MgHg4S5 (P63mc)

This crystal was built from MgHg4S5 (P3m1) by rearranging the Mg and Hg atoms into a pattern of space group P63mc.

The geometry is from HSE06 (VASP, 450 eV cutoff) under symmetry constraints. Values from r2SCAN (VASP) follow a separate relaxation.

Computing times, on virtual CPUs of a shared Intel Xeon server
Method | k-points | One run
HSE06 (VASP) | 4×4×1 | 11 min on 16 CPUs
r2SCAN (VASP) | 6×6×1 | 6 min on 4 CPUs
r2SCAN-L (VASP) | 6×6×1 | 5.7 min on 2 CPUs
r2SCAN+D4 (VASP) | 6×6×1 | 38 min on 2 CPUs
SOGGA11-X (VASP) | 3×3×1 | 5.1 min on 12 CPUs
One run is the wall time to compute the 20-atom cell from scratch, at fixed geometry with those k-points, plus any analysis of its bands, orbitals and charges, which differs between methods. Semilocal runs correct the energies, forces and stresses of HSE06 (VASP) for a coarse k-mesh, and a single run's time leaves them out.

Spin-orbit coupling is left out of the properties listed below, though the crystal holds Hg. The formation energy's elemental references include the S8 molecule. The HSE06 k-mesh is coarse, which can put its gap about 0.05 eV off.

data_MgHg4S5
_symmetry_space_group_name_H-M 'P63mc'
_symmetry_Int_Tables_number 186
_cell_length_a 4.164
_cell_length_b 4.164
_cell_length_c 33.823
_cell_angle_alpha 90
_cell_angle_beta 90
_cell_angle_gamma 120
loop_
_atom_site_label
_atom_site_fract_x
_atom_site_fract_y
_atom_site_fract_z
Mg1 0.3333 0.6667 0.0006
Hg1 0.3333 0.6667 0.1987
S1 0.3333 0.6667 0.1226
S2 0.3333 0.6667 0.3261
S3 0.6667 0.3333 0.0205
S4 0.6667 0.3333 0.2244
S5 0.6667 0.3333 0.4279
Hg2 0.3333 0.6667 0.4021
Hg3 0.6667 0.3333 0.0964
Hg4 0.6667 0.3333 0.3005

Property | HSE06 | r2SCAN
Band gap (eV) | 0.88 | 0.28
Formation energy (eV/atom) | −0.476 | −0.478
Volume per atom (Å³) | 25.39 | 25.45

In HSE06 the gap is direct; the valence edge is mainly S p and Hg d; the conduction edge is mainly Hg s and S s. In GPAW, PBEsol gives a formation energy of −0.457 eV/atom (while in VASP it gives −0.415 eV/atom). SOGGA11-X typically makes a semiconductor's gap 1.6 eV too wide. The hybrid SOGGA11-X in the program VASP disagrees on the band gap, giving 2.71 eV. PBEsol in the program VASP disagrees on the band gap, giving 0.00 eV.

At 0 K, the machine-learned potential SevenNet-0+D3(BJ) finds no imaginary vibration in a supercell of 80 atoms.